Crystal record: RbNa2Ce3S6 (C2/m)

This crystal was derived from RbCeS2 (R-3m) by replacing 66.7% of the Rb by Na in an ordered pattern.

The geometry is from PBEsol (our DFT code, 420 eV cutoff) under symmetry constraints. Values from the machine-learned potential PET-OMat-S and the hybrid HSE03 (our DFT code) follow a separate relaxation.

Computing times, on virtual CPUs of a shared AMD EPYC server
Method | k-points | One run
PBEsol (our DFT code) | 4×4×4 | 75 s on 2 CPUs
HSE06 (VASP) | 3×3×2 | not given
HSE03 (our DFT code) | 3×3×3 | 4.2 min on 16 CPUs
PET-OMat-S | n/a | under 1 s on 1 CPU
One run is the wall time to compute the 12-atom cell from scratch, at fixed geometry with those k-points, plus any analysis of its bands, orbitals and charges, which differs between methods. Semilocal runs correct the energies, forces and stresses of HSE03 (our DFT code) for a coarse k-mesh, and a single run's time leaves them out.

The formation energy's elemental references include the S8 molecule. HSE03 is the screened hybrid HSE with about the range that was first printed for it, which is shorter than HSE06's. Bulk RbNa2Ce3S6 was computed with parallel spins. At its relaxed geometry under PBEsol, one antiparallel start ends within 15 meV per magnetic atom, so the true order is left open.

The crystal is monoclinic (C2/m). Its primitive cell in POSCAR format:
RbNa2Ce3S6
1.0
-3.5674 0.0034 -6.183
7.1383 0.0034 -0.0021
-1.1937 -6.9809 2.0675
S Na Rb Ce
6 2 1 3
Direct
0.7609 0.7705 0.2842
0.1038 0.4276 0.2842
0.4172 0.0838 0.2815
0.5724 0.8962 0.7158
0.9162 0.5828 0.7185
0.2295 0.2391 0.7158
0.9996 0.0004 0
0.3337 0.6663 0
0.6667 0.3333 0
0.1667 0.8333 0.5
0.5015 0.4985 0.5
0.8318 0.1682 0.5

Property | PBEsol | PET-OMat-S | HSE03
Formation energy (eV/atom) | −1.705 | −1.740 | n/a
Spin moment per atom (μB) | 0.25 | n/a | 0.25
Volume per atom (Å³) | 25.67 | 27.20 | 27.20
Bulk modulus (GPa) | n/a | 36 | n/a

It has no band gap in PBEsol. r2SCAN in our DFT code has no result, as it didn't converge within the allowed steps.

At 0 K, PBEsol finds no imaginary vibration at the zone centre. Its PBEsol energy of mixing from RbCeS2 and NaCeS2 in the R-3m structure is +29 meV/atom.